Crystal record: BaCaIn2Bi4 (Imma)

This crystal was derived from BaMgBi2 (P4/nmm) by replacing 50% of the Ba by Ca in an ordered pattern, then replacing Mg by In.

How was it computed?
r2SCAN: meta-GGA DFT (VASP), gave the structure
PBEsol: plane-wave DFT (VASP), relaxed for itself
PET-OMAD-S: machine-learned potential, relaxed for itself
BEEF-vdW: plane-wave DFT (VASP), at the r2SCAN geometry

Computing times, on virtual CPUs of a shared AMD EPYC server
Method | k-points | One run
r2SCAN (VASP) | 5×5×5 | 5 min on 16 CPUs
PBEsol (VASP) | 5×5×5 | 3.1 min on 12 CPUs
BEEF-vdW (VASP) | 5×5×5 | 6.3 min on 8 CPUs
PET-OMAD-S | n/a | under 1 s on 1 CPU
One run is the wall time to compute the 16-atom cell from scratch, at fixed geometry with those k-points, plus any analysis of its bands, orbitals and charges, which differs between methods.

The cell's proportions changed by 28% as it relaxed. BEEF-vdW is a GGA with nonlocal correlation for dispersion forces, fitted with surface chemistry in mind. The density of states is a broadened average over interpolated bands, and can be 20% or more from the value at the Fermi level itself.

Where are the atoms?
The crystal is orthorhombic, Imma (No. 74), with a = 7.066 Å, b = 7.178 Å, c = 21.053 Å. Its sites are In 8f (0.268, 0, 0); Ca 4e (0, 1/4, 0.6363); Ba 4e (0, 1/4, 0.1333); Bi 8g (1/4, 0.036, 3/4), 4e (0, 3/4, 0.0802), 4e (0, 1/4, 0.4061).

What does the calculation predict?
Property | r2SCAN | PBEsol | PET-OMAD-S | BEEF-vdW
Formation energy (eV/atom) | −0.480 | −0.438 | −0.438 | n/a
Volume per atom (Å³) | 33.37 | 30.61 | 30.56 | n/a
Bulk modulus (GPa) | n/a | n/a | 36 | n/a
Density of states within 0.4 eV of E_F (states/eV per atom) | 0.35 | 0.48 | n/a | 0.41

It has no band gap in r2SCAN. With 6×6×6 k-points in place of 5×5×5, r2SCAN gives a density of states within 0.4 eV of E_F of 0.41 states/eV per atom.

What is known of its stability?
At 0 K, PET-OMAD-S finds no imaginary vibration in a supercell of 64 atoms.